Relaxed structures: Sr2AlTaO6

The crystal structure of Sr2AlTaO6 was changed from P4/mmm (form 1) to P4/mmm (form 2) or Fm-3m. The composition was held, and the atoms and the lattice relaxed within each structure's symmetry.

Sr2AlTaO6 (P4/mmm), started as P4/mmm (form 1), relaxed in HSE06 (VASP):
{"group": "P4/mmm", "cell": {"a": 5.486, "c": 3.961}, "sites": [["Al", "1c", 0.5, 0.5, 0], ["O", "1b", 0, 0, 0.5], ["O", "1d", 0.5, 0.5, 0.5], ["O", "4j", 0.2518, 0.2518, 0], ["Sr", "2e", 0, 0.5, 0.5], ["Ta", "1a", 0, 0, 0]]}

Sr2AlTaO6 (P4/mmm), started as P4/mmm (form 1), relaxed in PBEsol (GPAW):
{"group": "P4/mmm", "cell": {"a": 5.488, "c": 3.959}, "sites": [["Al", "1c", 0.5, 0.5, 0], ["O", "1b", 0, 0, 0.5], ["O", "1d", 0.5, 0.5, 0.5], ["O", "4j", 0.2524, 0.2524, 0], ["Sr", "2e", 0, 0.5, 0.5], ["Ta", "1a", 0, 0, 0]]}

Sr2AlTaO6 (P4/mmm), started as P4/mmm (form 1), relaxed in r2SCAN (VASP):
{"group": "P4/mmm", "cell": {"a": 5.491, "c": 3.968}, "sites": [["Al", "1c", 0.5, 0.5, 0], ["O", "1b", 0, 0, 0.5], ["O", "1d", 0.5, 0.5, 0.5], ["O", "4j", 0.2527, 0.2527, 0], ["Sr", "2e", 0, 0.5, 0.5], ["Ta", "1a", 0, 0, 0]]}

Sr2AlTaO6 (P4/mmm), started as P4/mmm (form 2), unstable to distortion according to a learned potential, relaxed in HSE06 (VASP):
{"group": "P4/mmm", "cell": {"a": 3.924, "c": 7.816}, "sites": [["Al", "1c", 0.5, 0.5, 0], ["O", "2e", 0, 0.5, 0.5], ["O", "2f", 0, 0.5, 0], ["O", "2h", 0.5, 0.5, 0.2499], ["Sr", "2g", 0, 0, 0.2156], ["Ta", "1d", 0.5, 0.5, 0.5]]}

Sr2AlTaO6 (Fm-3m), relaxed in HSE06 (VASP):
{"group": "Fm-3m", "cell": {"a": 7.784}, "sites": [["Al", "4a", 0, 0, 0], ["O", "24e", 0, 0, 0.246], ["Sr", "8c", 0.25, 0.25, 0.25], ["Ta", "4b", 0, 0, 0.5]]}

Sr2AlTaO6 (Fm-3m), relaxed in PBEsol (GPAW):
{"group": "Fm-3m", "cell": {"a": 7.787}, "sites": [["Al", "4a", 0, 0, 0], ["O", "24e", 0, 0, 0.2457], ["Sr", "8c", 0.25, 0.25, 0.25], ["Ta", "4b", 0, 0, 0.5]]}
